Relaxed structures from a DFT study of interstitial Fe in InP (F-43m)

They can include metastable forms and reference structures, such as a clean host or a free molecule. Learned potentials proposed many of the starting structures, and made any amorphous part.

A periodic cell (FeIn27P27, charge +2, atomic moments summing to 3.6 μB), relaxed in r2SCAN+rVV10:
55
Lattice="-8.8286 0 8.8286 0 8.8286 8.8286 -8.8286 8.8286 0" pbc="T T T"
In -2.925 2.958 0.046
In -5.869 5.895 0.038
In -5.858 2.968 2.974
In -0.104 2.978 2.978
In -8.797 5.894 2.961
In -2.922 5.898 2.984
In -5.86 8.704 2.972
In -11.756 8.858 2.967
P -4.387 4.428 4.444
P -7.35 7.348 4.463
P -10.286 10.296 4.461
In -8.787 2.957 5.905
In -11.735 5.915 5.924
In -5.849 5.896 5.907
In -8.8 8.848 5.917
In -14.692 8.859 5.903
In -11.754 11.797 5.904
In -0.017 5.968 5.95
In -5.864 11.809 6.05
P -7.353 4.456 7.372
P -10.275 7.387 7.385
P -4.41 7.39 7.373
P -13.198 10.298 7.372
P -7.344 10.299 7.404
P -10.273 13.24 7.385
In -5.855 2.978 8.726
In -8.82 0.039 8.837
In -8.813 5.922 8.848
In -2.884 5.965 8.811
In -11.745 8.848 8.859
In -5.851 8.862 8.871
In -8.791 11.8 8.866
P -10.287 4.456 10.309
P -13.195 7.349 10.311
P -7.347 7.385 10.311
P -10.252 10.297 10.312
P -4.391 10.321 10.338
P -7.326 13.254 10.334
P -10.264 16.213 10.348
P -16.087 10.361 10.404
P -13.238 13.209 10.364
In -5.86 6.023 11.798
In -8.787 8.861 11.807
Fe -14.701 11.835 11.79
In -11.608 11.805 11.791
P -13.293 10.383 13.192
P -16.125 13.211 13.25
P -10.285 7.393 13.252
P -7.324 10.32 13.269
P -10.254 13.278 13.297
P -13.197 16.211 13.292
In -11.745 8.878 14.745
P -10.278 10.348 16.212
P -13.189 13.28 16.237
P -16.137 16.214 16.225

A periodic cell (FeIn27P27, charge +4), relaxed in r2SCAN+rVV10:
55
Lattice="-8.8286 0 8.8286 0 8.8286 8.8286 -8.8286 8.8286 0" pbc="T T T"
In -2.876 2.893 0.044
In -0.084 0.098 0.101
In -5.868 5.873 0.196
In -2.841 0.098 2.824
In -0.055 2.88 2.873
In -5.882 2.947 2.965
In -8.781 5.864 2.972
In -2.965 5.87 2.973
In -5.863 8.784 2.981
P -4.406 4.383 4.413
P -7.33 7.324 4.421
P -10.274 10.274 4.466
In -5.876 0.165 5.875
In -8.782 2.944 5.873
In -2.963 2.941 5.885
In -11.556 5.878 5.873
In -5.87 5.855 5.876
In -0.191 5.878 5.874
In -8.779 8.78 5.883
In -2.963 8.783 5.871
In -5.872 11.577 5.873
P -7.335 4.388 7.343
P -4.409 7.325 7.333
P -10.259 7.369 7.384
P -13.203 10.284 7.381
P -7.375 10.265 7.369
P -10.311 13.189 7.37
In -5.865 2.95 8.79
In -8.782 5.869 8.782
In -2.961 5.866 8.781
In -11.746 8.819 8.837
In -5.88 8.785 8.768
In -8.823 11.752 8.826
P -10.288 4.463 10.292
P -13.196 7.371 10.327
P -7.379 7.376 10.252
P -16.105 10.285 10.318
P -10.289 10.288 10.289
P -4.469 10.288 10.264
P -13.201 13.197 10.264
P -7.371 13.192 10.319
P -10.286 16.099 10.297
In -5.88 5.879 11.552
In -8.832 8.823 11.74
In -11.75 11.755 11.753
P -10.314 7.373 13.197
P -13.195 10.264 13.21
P -7.375 10.286 13.201
P -10.257 13.189 13.213
P -16.015 13.383 13.382
P -13.35 16.029 13.356
Fe -14.704 14.756 14.7
P -13.387 13.385 16.018
P -10.301 10.281 16.121
P -16.051 16.028 16.054

A periodic cell (FeIn27P27, charge +4, atomic moments summing to 3.7 μB), relaxed in r2SCAN+rVV10:
55
Lattice="-8.8286 0 8.8286 0 8.8286 8.8286 -8.8286 8.8286 0" pbc="T T T"
In -0.049 0.06 0.05
In -2.909 2.92 0.032
In -5.889 5.898 0.162
In -2.893 0.06 2.893
In -0.037 2.918 2.906
In -5.88 2.96 2.959
In -8.811 5.892 2.961
In -2.961 5.878 2.963
In -5.893 8.81 2.963
P -4.415 4.399 4.424
P -7.348 7.332 4.426
P -10.29 10.29 4.452
In -5.886 0.164 5.885
In -8.811 2.96 5.889
In -2.953 2.958 5.888
In -11.609 5.899 5.88
In -5.881 5.882 5.89
In -0.161 5.896 5.888
In -8.809 8.812 5.881
In -2.958 8.81 5.895
In -5.885 11.605 5.884
P -7.348 4.4 7.355
P -4.414 7.331 7.356
P -10.278 7.371 7.389
P -13.213 10.305 7.386
P -7.376 10.264 7.384
P -10.312 13.208 7.383
In -5.886 2.958 8.816
In -8.809 5.878 8.809
In -2.953 5.888 8.819
In -11.759 8.843 8.843
In -5.874 8.81 8.812
In -8.827 11.77 8.835
P -10.3 4.439 10.3
P -13.212 7.371 10.324
P -7.386 7.372 10.278
P -16.148 10.29 10.31
P -10.3 10.302 10.3
P -4.447 10.293 10.293
P -13.218 13.207 10.286
P -7.375 13.21 10.32
P -10.296 16.142 10.304
In -5.882 5.896 11.609
In -8.841 8.845 11.756
In -11.766 11.77 11.771
P -10.319 7.373 13.212
P -13.216 10.263 13.221
P -7.384 10.307 13.213
P -10.28 13.209 13.224
P -16.11 13.295 13.318
P -13.303 16.111 13.306
Fe -14.715 14.715 14.715
P -13.317 13.299 16.109
P -16.123 16.111 16.125
P -10.305 10.292 16.15

A periodic cell (FeIn27P27, atomic moments summing to 2 μB), relaxed in r2SCAN+rVV10:
55
Lattice="-8.8286 0 8.8286 0 8.8286 8.8286 -8.8286 8.8286 0" pbc="T T T"
In -0.039 0.065 0.034
P -4.393 4.399 4.396
P -7.342 7.331 4.394
P -10.285 10.28 4.4
In -5.896 0.048 5.896
In -5.865 5.872 5.866
In -8.83 8.796 5.862
In -5.847 11.574 5.85
In -11.744 11.768 5.865
P -7.339 4.398 7.339
P -10.288 7.316 7.337
P -4.391 7.331 7.345
P -13.21 10.298 7.347
P -10.264 13.225 7.338
P -7.35 10.225 7.359
In -8.811 5.868 8.819
In -11.755 8.806 8.801
In -5.859 8.791 8.838
In -14.696 11.758 8.799
In -8.8 11.752 8.803
In -11.729 14.697 8.792
P -13.178 13.193 10.237
P -10.283 4.393 10.287
P -13.222 7.333 10.273
P -7.328 7.31 10.303
P -16.156 10.313 10.312
P -10.265 10.261 10.27
P -4.397 10.279 10.29
P -7.332 13.227 10.265
P -10.298 16.168 10.299
In -14.703 8.786 11.735
In -11.748 11.739 11.749
In -5.865 11.768 11.746
In -14.639 14.647 11.674
In -8.79 14.7 11.727
In -11.751 5.874 11.751
In -8.8 8.804 11.76
In -17.623 11.79 11.782
In -11.781 17.616 11.782
P -10.272 7.331 13.225
P -13.19 10.208 13.19
P -7.346 10.301 13.215
P -10.236 13.199 13.179
P -16.154 13.244 13.32
P -13.287 16.176 13.297
Fe -14.264 14.172 14.272
In -11.661 14.66 14.644
In -11.737 8.787 14.703
In -8.804 11.76 14.697
In -17.638 14.744 14.741
P -10.316 10.317 16.159
P -13.311 13.254 16.152
P -16.218 16.258 16.216
In -11.788 11.793 17.627
In -14.74 14.749 17.633

A periodic cell (FeIn27P27, charge -2), relaxed in r2SCAN+rVV10:
55
Lattice="-8.8286 0 8.8286 0 8.8286 8.8286 -8.8286 8.8286 0" pbc="T T T"
In -0.191 0.268 0.187
In -3.112 0.029 3.101
P -4.409 4.389 4.409
P -7.352 7.341 4.394
P -10.269 10.355 4.397
In -5.874 5.874 5.873
In -8.851 8.834 5.853
In -11.766 11.746 5.895
In -8.829 14.755 6.066
P -7.338 4.379 7.343
P -10.263 7.298 7.314
P -13.23 10.244 7.336
P -7.315 10.236 7.318
P -4.387 7.335 7.351
P -10.303 13.201 7.384
In -8.831 5.847 8.84
In -11.773 8.74 8.778
In -5.853 8.825 8.846
In -14.705 11.708 8.803
In -8.777 11.726 8.784
In -11.723 14.725 8.835
In -6.066 14.775 8.823
P -10.217 10.169 10.235
P -13.134 13.13 10.206
P -10.3 4.368 10.289
P -13.251 7.273 10.251
P -7.298 7.291 10.275
P -4.402 10.354 10.263
P -7.38 13.212 10.304
P -16.191 10.433 10.436
P -10.397 16.241 10.399
In -14.594 14.618 11.639
In -11.751 5.857 11.744
In -14.723 8.772 11.68
In -11.683 11.666 11.691
In -8.834 14.729 11.726
In -8.765 8.732 11.784
In -5.896 11.747 11.763
In -17.507 12.1 12.029
P -13.109 10.111 13.114
P -10.198 13.133 13.144
P -10.248 7.261 13.248
P -7.32 10.238 13.24
P -13.339 16.018 13.352
P -15.787 13.511 13.555
In -14.584 11.521 14.59
In -11.628 14.617 14.616
In -11.673 8.763 14.719
In -8.796 11.703 14.707
In -14.798 17.61 14.817
Fe -15.088 15.011 15.07
P -13.577 13.533 15.78
P -10.437 10.432 16.187
P -16.407 16.402 16.395
In -12.046 12.097 17.488

A periodic cell (FeIn27P27, charge -2, atomic moments summing to 1.8 μB), relaxed in r2SCAN+rVV10:
55
Lattice="-8.8286 0 8.8286 0 8.8286 8.8286 -8.8286 8.8286 0" pbc="T T T"
In -5.876 8.733 2.897
P -4.388 4.392 4.397
P -7.356 7.319 4.403
P -10.259 10.282 4.374
In -11.543 5.874 5.785
In -5.866 5.866 5.873
In -8.844 8.791 5.875
In -2.897 8.753 5.874
In -5.914 11.464 5.889
In -11.744 11.74 5.864
P -7.343 4.392 7.348
P -13.211 10.252 7.325
P -10.237 13.202 7.303
P -4.394 7.326 7.359
P -10.299 7.358 7.395
P -7.427 10.212 7.437
In -11.692 14.679 8.736
In -8.825 0.031 8.823
In -8.813 5.868 8.824
In -5.863 8.793 8.846
In -14.677 11.732 8.768
In -11.702 8.902 8.904
In -8.899 11.712 8.905
P -13.153 13.192 10.117
P -7.295 13.201 10.245
P -10.272 4.362 10.276
P -13.204 7.317 10.261
P -7.382 7.363 10.307
P -16.139 10.29 10.299
P -4.368 10.291 10.258
P -10.261 16.147 10.269
P -10.443 10.453 10.445
In -5.784 5.871 11.546
In -11.732 5.868 11.745
In -8.899 8.906 11.704
In -8.732 14.674 11.698
In -5.859 11.739 11.751
In -17.546 11.823 11.811
In -11.764 17.596 11.758
In -12.487 12.417 12.479
P -10.252 7.325 13.218
P -13.25 10.082 13.238
P -7.318 10.253 13.22
P -10.127 13.195 13.154
P -16.056 13.251 13.348
P -13.24 16.148 13.269
Fe -13.997 13.966 13.96
In -8.771 11.738 14.677
In -17.613 14.697 14.685
In -14.689 17.628 14.696
P -13.352 13.27 16.02
P -10.296 10.3 16.145
P -16.183 16.191 16.196
In -11.822 11.845 17.539
In -14.671 14.688 17.619

A periodic cell (FeIn27P27, charge -1, atomic moments summing to 1.4 μB), relaxed in r2SCAN+rVV10:
55
Lattice="-8.8286 0 8.8286 0 8.8286 8.8286 -8.8286 8.8286 0" pbc="T T T"
In -0.059 0.091 0.06
P -4.397 4.395 4.397
P -7.339 7.337 4.391
P -10.28 10.29 4.402
In -5.807 11.582 5.794
In -5.864 5.875 5.866
In -14.756 8.825 5.93
In -8.828 8.805 5.867
In -11.756 11.752 5.871
P -7.34 4.401 7.341
P -10.296 7.3 7.311
P -4.388 7.338 7.346
P -7.325 10.248 7.33
P -13.225 10.277 7.345
P -10.276 13.215 7.34
In -8.826 5.873 8.825
In -11.754 8.787 8.791
In -5.865 8.805 8.834
In -8.79 11.749 8.792
In -14.696 11.751 8.796
In -11.726 14.697 8.79
P -13.17 13.186 10.22
P -10.281 4.38 10.29
P -13.22 7.329 10.276
P -7.317 7.303 10.297
P -10.251 10.245 10.252
P -16.163 10.336 10.331
P -4.395 10.284 10.288
P -7.334 13.21 10.28
P -10.309 16.169 10.316
In -11.742 5.869 11.749
In -14.7 8.79 11.724
In -11.736 11.735 11.734
In -14.615 14.647 11.678
In -8.783 14.695 11.726
In -8.794 8.789 11.758
In -5.871 11.745 11.758
In -17.586 11.843 11.842
In -11.802 17.608 11.808
P -10.272 7.331 13.232
P -13.163 10.184 13.167
P -7.345 10.274 13.233
P -10.213 13.181 13.167
P -13.311 16.176 13.318
P -16.112 13.297 13.355
Fe -14.241 14.186 14.231
In -11.673 14.642 14.601
In -11.722 8.795 14.71
In -8.801 11.746 14.702
In -17.641 14.74 14.745
P -13.352 13.302 16.092
P -10.337 10.343 16.179
P -16.252 16.247 16.267
In -11.856 11.858 17.598
In -14.731 14.727 17.647

A periodic cell (FeIn27P27, charge -1, atomic moments summing to 2.6 μB), relaxed in r2SCAN+rVV10:
55
Lattice="-8.8286 0 8.8286 0 8.8286 8.8286 -8.8286 8.8286 0" pbc="T T T"
P -4.393 4.402 4.397
P -7.345 7.341 4.385
P -10.292 10.286 4.375
In -8.845 8.81 5.846
In -5.905 0.026 5.902
In -5.866 5.885 5.859
In -5.844 11.583 5.855
In -11.735 11.756 5.857
P -7.334 4.405 7.335
P -10.295 7.316 7.322
P -4.39 7.342 7.344
P -13.217 10.299 7.335
P -10.274 13.227 7.338
P -7.356 10.223 7.353
In -8.819 5.875 8.813
In -11.764 8.801 8.791
In -5.854 8.809 8.844
In -14.687 11.761 8.799
In -8.804 11.751 8.8
In -11.719 14.713 8.798
In -8.84 0.049 8.853
P -13.182 13.214 10.241
P -10.271 4.394 10.293
P -13.226 7.327 10.266
P -7.327 7.313 10.299
P -16.153 10.322 10.296
P -10.274 10.259 10.264
P -4.376 10.265 10.309
P -7.334 13.216 10.269
P -10.277 16.181 10.279
In -11.75 5.871 11.743
In -14.706 8.793 11.718
In -11.752 11.745 11.747
In -5.855 11.758 11.74
In -14.646 14.653 11.701
In -8.79 14.704 11.713
In -8.8 8.806 11.757
In -17.595 11.789 11.8
In -11.773 17.558 11.806
P -10.279 7.337 13.223
P -13.197 10.209 13.184
P -7.346 10.302 13.217
P -10.236 13.209 13.17
P -16.159 13.267 13.331
P -13.321 16.163 13.322
Fe -14.279 14.18 14.323
In -11.681 14.644 14.65
In -11.733 8.805 14.704
In -8.807 11.767 14.691
In -17.644 14.745 14.741
P -10.3 10.319 16.163
P -13.305 13.234 16.179
P -16.211 16.236 16.207
In -11.781 11.782 17.64
In -14.741 14.73 17.629

A periodic cell (FeIn27P27, charge +1, atomic moments summing to 2.9 μB), relaxed in r2SCAN+rVV10:
55
Lattice="-8.8286 0 8.8286 0 8.8286 8.8286 -8.8286 8.8286 0" pbc="T T T"
In -2.923 2.958 0.04
In -5.87 5.896 0.026
In -5.859 2.963 2.972
In -0.067 2.979 3.013
In -8.805 5.896 2.959
In -2.917 5.895 2.982
In -5.862 8.713 2.97
In -11.756 8.85 2.974
P -4.387 4.425 4.446
P -7.35 7.343 4.463
P -10.292 10.297 4.468
In -8.791 2.957 5.907
In -11.743 5.903 5.916
In -5.851 5.894 5.915
In -8.806 8.841 5.918
In -14.683 8.852 5.904
In -11.74 11.808 5.923
In -5.899 11.814 6.009
P -7.338 4.434 7.382
P -10.272 7.364 7.388
P -4.407 7.405 7.362
P -13.195 10.299 7.373
P -7.352 10.299 7.404
P -10.272 13.284 7.384
In -5.817 2.984 8.772
In -2.895 5.991 8.833
In -8.807 11.811 8.85
In -8.804 5.903 8.857
In -11.742 8.841 8.854
In -17.614 8.905 8.866
In -5.863 8.85 8.87
P -10.28 4.436 10.323
P -13.197 7.343 10.31
P -7.336 7.365 10.325
P -10.253 10.299 10.306
P -4.392 10.313 10.334
P -13.195 13.251 10.316
P -7.329 13.254 10.33
P -10.247 16.237 10.344
P -16.083 10.372 10.413
In -5.857 5.947 11.8
In -8.792 8.85 11.798
Fe -14.686 11.806 11.802
In -11.648 11.81 11.761
P -13.298 10.381 13.187
P -10.301 7.408 13.254
P -7.324 10.313 13.268
P -16.173 13.247 13.288
P -10.262 13.264 13.283
P -13.209 16.193 13.279
In -11.767 8.905 14.726
In -8.825 5.99 14.759
P -10.275 10.339 16.212
P -13.204 13.264 16.225
P -16.141 16.233 16.235

A periodic cell (FeIn27P27, charge +3, atomic moments summing to 4.3 μB), relaxed in r2SCAN+rVV10:
55
Lattice="-8.8286 0 8.8286 0 8.8286 8.8286 -8.8286 8.8286 0" pbc="T T T"
In -2.936 2.958 0.05
In -5.868 5.888 0.049
In -2.932 0.04 2.969
In -5.856 2.96 2.975
In -0.137 2.979 2.97
In -8.781 5.888 2.965
In -2.935 5.888 2.979
In -5.859 8.688 2.97
P -4.39 4.423 4.441
P -7.352 7.354 4.468
P -10.286 10.295 4.465
In -5.863 0.041 5.899
In -8.782 2.958 5.896
In -2.93 2.968 5.899
In -11.732 5.924 5.928
In -5.85 5.888 5.895
In -8.801 8.851 5.919
In -0.023 5.971 5.959
In -2.881 8.829 5.95
In -5.863 11.813 6.076
P -7.363 4.465 7.365
P -10.275 7.394 7.384
P -4.423 7.38 7.377
P -13.195 10.297 7.371
P -7.349 10.301 7.405
P -10.274 13.229 7.386
In -5.861 2.979 8.695
In -8.816 5.931 8.842
In -2.871 5.97 8.808
In -0.014 8.823 8.816
In -11.741 8.852 8.855
In -5.854 8.871 8.873
In -8.786 11.804 8.874
P -10.293 4.465 10.295
P -13.192 7.354 10.305
P -7.358 7.398 10.301
P -10.255 10.3 10.309
P -4.391 10.319 10.336
P -7.321 13.249 10.339
P -16.088 10.382 10.402
P -13.274 13.202 10.387
P -10.265 16.206 10.368
In -5.861 6.074 11.8
In -8.787 8.871 11.805
Fe -14.689 11.797 11.8
In -11.583 11.813 11.796
P -10.283 7.38 13.234
P -13.289 10.389 13.198
P -16.102 13.202 13.213
P -7.324 10.32 13.267
P -10.25 13.29 13.305
P -13.189 16.222 13.301
P -10.274 10.358 16.215
P -13.184 13.29 16.239
P -16.122 16.205 16.223

A periodic cell (FeIn27P27, atomic moments summing to 2 μB), relaxed in r2SCAN+rVV10:
55
Lattice="-8.8286 0 8.8286 0 8.8286 8.8286 -8.8286 8.8286 0" pbc="T T T"
In -2.955 5.856 2.938
In -5.911 8.805 2.936
P -4.406 4.372 4.413
P -7.342 7.255 4.375
P -10.341 10.241 4.48
Fe -8.561 11.198 5.521
In -5.882 5.828 5.875
In -8.85 8.589 5.867
In -2.975 8.826 5.87
In -11.77 11.77 5.924
P -4.459 7.356 7.332
P -7.495 10.28 7.338
P -7.371 4.382 7.353
P -10.353 7.26 7.376
P -13.246 10.28 7.357
P -10.323 13.288 7.364
In -5.884 2.927 8.811
In -8.85 5.832 8.844
In -2.985 5.924 8.83
In -11.788 8.803 8.821
In -5.938 8.841 8.781
In -8.886 11.785 8.84
In -2.982 11.759 8.813
In -5.916 14.703 8.815
P -10.319 4.356 10.311
P -13.258 7.324 10.296
P -7.396 7.354 10.271
P -16.174 10.269 10.265
P -10.335 10.287 10.288
P -4.451 10.278 10.274
P -13.267 13.243 10.288
P -7.369 13.216 10.287
P -10.304 16.183 10.299
In -5.919 5.891 11.744
In -2.972 8.818 11.733
In -17.635 11.72 11.719
In -11.794 11.769 11.748
In -8.859 14.671 11.744
In -8.853 8.833 11.756
In -5.896 11.761 11.764
P -10.339 7.365 13.219
P -13.251 10.281 13.205
P -7.376 10.291 13.233
P -10.332 13.224 13.236
P -16.246 13.292 13.248
P -13.264 16.174 13.225
In -14.726 11.743 14.643
In -8.859 5.949 14.709
In -5.892 8.835 14.698
In -8.854 11.761 14.704
In -11.837 14.674 14.698
P -10.332 10.287 16.173
P -13.307 13.194 16.166
P -16.19 16.199 16.184
In -8.85 8.833 17.638

A periodic cell (FeIn64P64, charge +2, atomic moments summing to 3.6 μB), relaxed in r2SCAN+rVV10:
129
Lattice="-11.7714 0 11.7714 0 11.7714 11.7714 -11.7714 11.7714 0" pbc="T T T"
In -5.873 5.872 0.026
In -8.831 8.826 0.024
In -0.029 2.928 2.917
In -2.968 5.876 2.937
In -11.767 8.818 2.947
In -8.833 11.745 2.94
In -8.826 5.878 2.952
In -5.891 8.82 2.95
P -4.42 4.407 4.417
P -7.357 7.349 4.416
P -10.297 10.286 4.417
P -13.236 13.242 4.428
In -5.88 0.013 5.882
In -8.827 2.944 5.887
In -2.963 2.93 5.882
In -11.762 5.878 5.887
In -5.894 5.878 5.886
In -0.136 5.892 5.886
In -14.689 8.825 5.883
In -8.826 8.814 5.887
In -2.967 8.829 5.892
In -11.773 11.745 5.881
In -5.874 11.744 5.897
In -8.825 14.574 5.884
P -7.356 4.406 7.357
P -10.298 7.349 7.356
P -4.42 7.347 7.356
P -13.242 10.296 7.363
P -7.356 10.287 7.357
P -16.184 13.234 7.365
P -10.315 13.209 7.379
P -13.263 16.16 7.377
In -8.833 0.012 8.835
In -5.889 2.939 8.824
In -14.689 5.872 8.84
In -8.828 5.878 8.819
In -2.964 5.883 8.834
In -17.647 8.827 8.838
In -11.764 8.82 8.822
In -5.886 8.819 8.827
In -8.817 11.745 8.839
In -14.711 11.765 8.832
In -2.949 11.771 8.836
In -11.772 14.7 8.835
In -5.881 14.716 8.834
In -0.035 8.857 8.853
In -8.831 17.656 8.972
P -10.296 4.407 10.293
P -7.358 7.347 10.293
P -13.24 7.363 10.299
P -16.183 10.297 10.302
P -10.306 10.294 10.3
P -4.414 10.289 10.299
P -19.12 13.233 10.301
P -13.242 13.236 10.301
P -7.361 13.244 10.293
P -16.184 16.169 10.3
P -10.317 16.154 10.331
P -13.237 19.107 10.298
In -11.777 5.875 11.745
In -5.879 5.882 11.748
In -8.822 8.828 11.746
In -8.833 2.929 11.75
In -14.714 8.826 11.772
In -2.942 8.828 11.772
In -17.654 11.765 11.774
In -11.772 11.766 11.77
In -5.877 11.77 11.765
In -14.712 14.704 11.773
In -8.818 14.696 11.795
In -2.943 14.697 11.77
In -11.774 17.653 11.794
In -11.776 23.538 11.776
P -13.245 4.426 13.24
P -16.185 7.363 13.246
P -10.321 7.373 13.215
P -19.122 10.295 13.244
P -13.245 10.298 13.24
P -7.371 10.295 13.241
P -16.184 13.236 13.243
P -10.307 13.234 13.244
P -4.415 13.235 13.247
P -19.108 16.159 13.22
P -13.242 16.17 13.243
P -16.188 19.106 13.247
P -13.238 22.06 13.246
P -22.059 13.244 13.252
P -7.357 16.179 13.25
P -10.297 19.118 13.25
In -8.828 5.888 14.578
In -11.779 8.832 14.705
In -5.856 8.858 14.68
In -14.714 11.766 14.713
In -8.822 11.788 14.709
In -17.65 14.7 14.713
In -11.765 14.712 14.72
In -5.887 14.709 14.717
In -14.69 17.652 14.711
In -14.709 23.537 14.708
P -13.27 7.375 16.163
P -16.184 10.294 16.179
P -10.321 10.32 16.164
P -19.104 13.206 16.169
P -13.24 13.235 16.177
P -7.357 13.241 16.189
P -22.022 16.216 16.236
P -16.153 16.152 16.167
P -10.297 16.178 16.187
P -19.154 19.076 16.232
P -13.235 19.118 16.188
P -16.185 22.062 16.201
Fe -20.625 17.693 17.63
In -8.836 8.953 17.653
In -11.777 11.788 17.664
In -14.69 14.695 17.667
In -17.512 17.652 17.654
P -13.247 10.297 19.115
P -16.193 13.245 19.124
P -10.296 13.24 19.128
P -19.181 16.235 19.076
P -13.235 16.179 19.128
P -22.025 19.074 19.107
P -19.11 22.083 19.148
P -16.155 19.141 19.153
In -11.768 14.708 20.598
P -13.237 13.235 22.071
P -16.185 16.189 22.072
P -19.102 19.141 22.103
P -22.058 22.06 22.07

A periodic cell (FeIn64P64, atomic moments summing to 2 μB), relaxed in r2SCAN+rVV10:
129
Lattice="-11.7714 0 11.7714 0 11.7714 11.7714 -11.7714 11.7714 0" pbc="T T T"
In -0.037 0.051 0.035
In -2.968 2.969 0.016
In -8.869 8.867 0.028
In -8.834 5.895 2.942
In -11.78 8.84 2.942
In -5.895 8.835 2.944
In -8.842 11.777 2.945
In -2.963 0.018 2.964
In -5.903 2.953 2.958
In -0.016 2.968 2.968
In -2.957 5.902 2.958
P -4.423 4.42 4.424
P -7.363 7.362 4.418
P -10.308 10.304 4.419
P -13.254 13.255 4.433
In -8.833 2.949 5.891
In -2.956 2.953 5.904
In -11.767 5.887 5.882
In -5.892 5.894 5.893
In -14.684 8.826 5.863
In -8.835 8.834 5.888
In -2.943 8.834 5.895
In -11.78 11.774 5.89
In -5.886 11.765 5.886
In -8.83 14.677 5.865
P -7.363 4.419 7.364
P -10.304 7.358 7.36
P -4.416 7.361 7.364
P -13.247 10.298 7.359
P -7.36 10.3 7.361
P -16.202 13.234 7.365
P -10.303 13.238 7.36
P -13.236 16.198 7.364
In -5.89 2.948 8.834
In -11.786 2.958 8.84
In -14.694 5.874 8.828
In -8.834 5.89 8.835
In -2.94 5.894 8.834
In -17.566 8.794 8.783
In -11.776 8.829 8.831
In -5.887 8.833 8.835
In -14.726 11.765 8.829
In -8.832 11.768 8.833
In -2.946 11.777 8.842
In -11.785 14.702 8.828
In -5.865 14.678 8.831
In -8.807 17.497 8.806
In -8.861 0.064 8.861
In -0.031 8.866 8.87
P -10.309 4.424 10.31
P -13.248 7.359 10.305
P -7.358 7.358 10.305
P -16.196 10.291 10.3
P -10.302 10.296 10.304
P -4.419 10.304 10.31
P -13.248 13.228 10.3
P -7.359 13.238 10.306
P -19.133 13.267 10.323
P -16.179 16.185 10.299
P -10.315 16.157 10.317
P -13.253 19.136 10.318
In -8.84 2.957 11.786
In -11.781 5.893 11.781
In -5.881 5.886 11.767
In -14.722 8.828 11.778
In -8.83 8.828 11.777
In -2.943 8.839 11.782
In -17.672 11.768 11.769
In -11.774 11.765 11.777
In -5.889 11.773 11.781
In -14.712 14.709 11.769
In -8.827 14.702 11.788
In -11.771 17.668 11.772
P -16.203 7.359 13.24
P -10.303 7.358 13.249
P -13.244 10.291 13.248
P -7.358 10.298 13.249
P -16.184 13.233 13.237
P -19.117 16.181 13.238
P -13.235 16.176 13.238
P -7.363 16.198 13.239
P -16.17 19.118 13.234
P -13.257 4.431 13.257
P -19.139 10.313 13.253
P -10.297 13.227 13.252
P -22.084 13.272 13.27
P -4.432 13.255 13.255
P -10.315 19.137 13.253
P -13.263 22.09 13.263
In -8.827 5.872 14.692
In -11.773 8.827 14.725
In -5.862 8.825 14.686
In -14.713 11.768 14.716
In -8.828 11.763 14.73
In -17.65 14.709 14.711
In -11.767 14.708 14.715
In -14.711 17.644 14.713
P -19.091 19.099 16.128
P -13.238 7.359 16.204
P -16.185 10.295 16.186
P -10.295 10.288 16.202
P -19.121 13.227 16.173
P -13.235 13.232 16.187
P -7.363 13.234 16.205
P -22.056 16.195 16.2
P -16.186 16.18 16.189
P -10.297 16.186 16.182
P -13.232 19.119 16.17
P -16.194 22.059 16.195
In -20.551 20.558 17.573
In -11.767 11.766 17.674
In -14.71 14.709 17.652
In -23.514 17.674 17.673
In -17.666 17.658 17.667
In -17.674 23.51 17.675
P -13.254 10.313 19.14
P -16.174 13.227 19.122
P -10.323 13.267 19.134
P -19.096 16.106 19.096
P -13.238 16.183 19.119
P -16.128 19.101 19.092
P -22.082 19.16 19.203
P -19.189 22.092 19.193
Fe -20.172 20.083 20.179
P -13.27 13.273 22.084
P -16.2 16.196 22.058
P -19.199 19.163 22.08
P -22.107 22.126 22.106
In -17.673 17.674 23.516
